Relaxed structures: RuZn3

In RuZn3, a fraction x of the Ru atoms was replaced by Fe. Every composition used one cell of 16 atoms with 4 of these sites, and the atoms and the lattice relaxed.

RuZn3 (I4/mmm), relaxed in PBEsol:
{"group": "I4/mmm", "cell": {"a": 3.72, "c": 15.334}, "sites": [["Ru", "4e", 0, 0, 0.1175], ["Zn", "4c", 0, 0.5, 0], ["Zn", "4d", 0, 0.5, 0.25], ["Zn", "4e", 0, 0, 0.3709]]}

FeRu3Zn12 (Amm2), spin-polarized, relaxed in r2SCAN (doubtful):
{"group": "Amm2", "cell": {"a": 5.254, "b": 5.255, "c": 15.533}, "sites": [["Fe", "2a", 0, 0, 0.1209], ["Ru", "2a", 0, 0, 0.8817], ["Ru", "2b", 0.5, 0, 0.3815], ["Ru", "2b", 0.5, 0, 0.6172], ["Zn", "2a", 0, 0, 0.3696], ["Zn", "2a", 0, 0, 0.6285], ["Zn", "2b", 0.5, 0, 0.1283], ["Zn", "2b", 0.5, 0, 0.8716], ["Zn", "8f", 0.2477, 0.2487, 0.0015], ["Zn", "8f", 0.2503, 0.2497, 0.7487]]}

Fe3RuZn12 (Amm2), spin-polarized, not the ground state, relaxed in r2SCAN (doubtful):
{"group": "Amm2", "cell": {"a": 5.297, "b": 5.3, "c": 15.017}, "sites": [["Fe", "2a", 0, 0, 0.1203], ["Fe", "2b", 0.5, 0, 0.3781], ["Fe", "2b", 0.5, 0, 0.6198], ["Ru", "2a", 0, 0, 0.8813], ["Zn", "2a", 0, 0, 0.3715], ["Zn", "2a", 0, 0, 0.6276], ["Zn", "2b", 0.5, 0, 0.1292], ["Zn", "2b", 0.5, 0, 0.8715], ["Zn", "8f", 0.2505, 0.2496, 0.7489], ["Zn", "8f", 0.2526, 0.249, 0.5013]]}

FeZn3 (I4/mmm), spin-polarized, relaxed in PBEsol:
{"group": "I4/mmm", "cell": {"a": 3.642, "c": 15.087}, "sites": [["Fe", "4e", 0, 0, 0.1183], ["Zn", "4c", 0, 0.5, 0], ["Zn", "4d", 0, 0.5, 0.25], ["Zn", "4e", 0, 0, 0.3722]]}
